Relaxed structures: Ga2AlAs3

In Ga2AlAs3, every As atom was replaced by P or Sb. Each began in the structure of Ga2AlAs3, and the atoms and the lattice relaxed within its symmetry.

Ga2AlSb3 (C222), relaxed in r2SCAN:
{"group": "C222", "cell": {"a": 6.149, "b": 18.446, "c": 6.149}, "sites": [["Al", "4g", 0, 0.1667, 0], ["Ga", "2b", 0, 0.5, 0], ["Ga", "2d", 0, 0, 0.5], ["Ga", "4h", 0, 0.3338, 0.5], ["Sb", "4k", 0.25, 0.25, 0.252], ["Sb", "8l", 0.2493, 0.417, 0.7499]]}

Ga2AlSb3 (C222), relaxed in PBEsol:
{"group": "C222", "cell": {"a": 6.127, "b": 18.381, "c": 6.127}, "sites": [["Al", "4g", 0, 0.1667, 0], ["Ga", "2b", 0, 0.5, 0], ["Ga", "2d", 0, 0, 0.5], ["Ga", "4h", 0, 0.3339, 0.5], ["Sb", "4k", 0.25, 0.25, 0.2526], ["Sb", "8l", 0.2492, 0.417, 0.7498]]}

Ga2AlP3 (C222), held on the lattice of Ga2AlAs3, relaxed in r2SCAN:
{"group": "C222", "cell": {"a": 5.672, "b": 17.015, "c": 5.67}, "sites": [["Al", "4g", 0, 0.1667, 0], ["Ga", "2b", 0, 0.5, 0], ["Ga", "2d", 0, 0, 0.5], ["Ga", "4h", 0, 0.3335, 0.5], ["P", "4k", 0.25, 0.25, 0.2495], ["P", "8l", 0.2497, 0.0834, 0.7505]]}

Ga2AlP3 (C222), held on the lattice of Ga2AlAs3, relaxed in PBEsol:
{"group": "C222", "cell": {"a": 5.666, "b": 16.996, "c": 5.664}, "sites": [["Al", "4g", 0, 0.1667, 0], ["Ga", "2b", 0, 0.5, 0], ["Ga", "2d", 0, 0, 0.5], ["Ga", "4h", 0, 0.3336, 0.5], ["P", "4k", 0.25, 0.25, 0.2501], ["P", "8l", 0.25, 0.0833, 0.7503]]}
